Relaxed structures: NbW2CN2

The amount of O in NbW2CN2 was varied, by putting it in place of one N atom (next to 2 Nb and 4 W) in cells of 30 and 12 atoms. In each cell the atoms and the lattice relaxed.

NbW2CN2 (Amm2), relaxed in r2SCAN (VASP):
{"group": "Amm2", "cell": {"a": 2.846, "b": 2.917, "c": 15.163}, "sites": [["C", "2a", 0, 0, 0.2225], ["N", "2a", 0, 0, 0.5574], ["N", "2a", 0, 0, 0.8869], ["Nb", "2b", 0.5, 0, 0.0003], ["W", "2b", 0.5, 0, 0.3315], ["W", "2b", 0.5, 0, 0.668]]}

NbW2CN2 (Amm2), relaxed in PBEsol (VASP):
{"group": "Amm2", "cell": {"a": 2.832, "b": 2.901, "c": 15.08}, "sites": [["C", "2a", 0, 0, 0.2225], ["N", "2a", 0, 0, 0.5573], ["N", "2a", 0, 0, 0.887], ["Nb", "2b", 0.5, 0, 0.0003], ["W", "2b", 0.5, 0, 0.3318], ["W", "2b", 0.5, 0, 0.6677]]}

O substituting for N (next to 2 Nb and 4 W) in NbW2CN2 (Amm2), 10% O, relaxed in r2SCAN (VASP):
30
Lattice="5.7206 2.9179 0 2.8628 -5.8407 0 -2.8603 -1.459 -7.5649" pbc="T T T"
Nb 1.435 -4.384 -7.562
Nb 1.428 -1.456 -7.562
Nb 4.292 -1.461 -7.559
O 2.86 1.459 -5.892
N 0.012 -4.398 -5.845
N 2.882 -4.371 -5.845
N -0.019 -1.47 -5.845
N 2.851 -1.443 -5.845
W 1.455 -5.803 -5.002
W 1.431 -2.92 -5.02
W 4.261 -2.886 -5
W 1.408 -0.037 -5.002
W 4.322 -0.037 -5
C 0.006 -2.929 -3.363
C 2.857 -2.912 -3.363
C 5.723 -2.921 -3.382
C 0 0 -3.361
C 2.861 -0.002 -3.382
W 4.295 -4.381 -2.555
W 4.289 1.458 -2.555
W 1.429 -4.382 -2.542
W 1.434 -1.459 -2.542
W 4.292 -1.461 -2.544
N 2.865 -4.379 -0.862
N 2.859 -1.46 -0.869
N 5.724 -1.462 -0.869
N 2.86 1.459 -0.879
N 5.719 1.456 -0.862
Nb 7.139 -2.921 -0.021
Nb 1.444 -0.002 -0.021

O substituting for N (next to 2 Nb and 4 W) in NbW2CN2 (Amm2), 10% O, relaxed in PBEsol (VASP):
30
Lattice="5.6917 2.9014 0 2.8484 -5.8078 0 -2.8458 -1.4507 -7.523" pbc="T T T"
Nb 1.427 -4.359 -7.521
Nb 4.27 -1.453 -7.518
Nb 1.422 -1.449 -7.521
O 2.846 1.451 -5.863
N 0.011 -4.372 -5.813
N 2.866 -4.348 -5.813
N -0.018 -1.46 -5.813
N 2.838 -1.436 -5.813
W 1.445 -5.774 -4.981
W 1.424 -2.904 -4.996
W 4.24 -2.874 -4.978
W 1.403 -0.034 -4.981
W 4.3 -0.032 -4.978
C 5.694 -2.904 -3.361
C 2.846 -0.003 -3.361
C 0.006 -2.911 -3.344
C 2.842 -2.897 -3.344
C 0 0 -3.344
W 1.422 -4.357 -2.523
W 4.273 -4.356 -2.536
W 1.426 -1.451 -2.523
W 4.27 -1.453 -2.525
W 4.267 1.45 -2.536
N 2.85 -4.354 -0.857
N 2.846 -1.452 -0.862
N 5.695 -1.454 -0.862
N 5.691 1.448 -0.857
N 2.846 1.451 -0.872
Nb 7.103 -2.905 -0.02
Nb 1.437 -0.002 -0.02

O substituting for N (next to 2 Nb and 4 W) in NbW2CN2 (Amm2), 25% O, relaxed in r2SCAN (VASP):
12
Lattice="2.8713 2.9106 -0.0001 -2.8713 2.9106 -0.0001 0 -1.4556 7.626" pbc="T T T"
O 0 0.001 1.552
N 0 2.909 1.778
W -1.436 1.455 2.642
W 1.436 1.455 2.642
C 0 1.426 4.233
C 0 4.393 4.234
W -1.429 2.91 5.072
W 1.429 2.91 5.072
N 0 0.003 6.746
N 0 2.908 6.749
Nb -1.419 1.456 7.601
Nb 1.419 1.456 7.601

O substituting for N (next to 2 Nb and 4 W) in NbW2CN2 (Amm2), 25% O, relaxed in PBEsol (VASP):
12
Lattice="2.8587 2.8954 0 -2.8587 2.8954 0 0 -1.4477 7.5699" pbc="T T T"
O 0 0 1.554
N 0 2.895 1.76
W -1.429 1.448 2.611
W 1.429 1.448 2.611
C 0 1.422 4.202
C 0 4.368 4.202
W -1.423 2.895 5.037
W 1.423 2.895 5.037
N 0 0.004 6.698
N 0 2.893 6.702
Nb -1.413 1.448 7.549
Nb 1.413 1.448 7.549
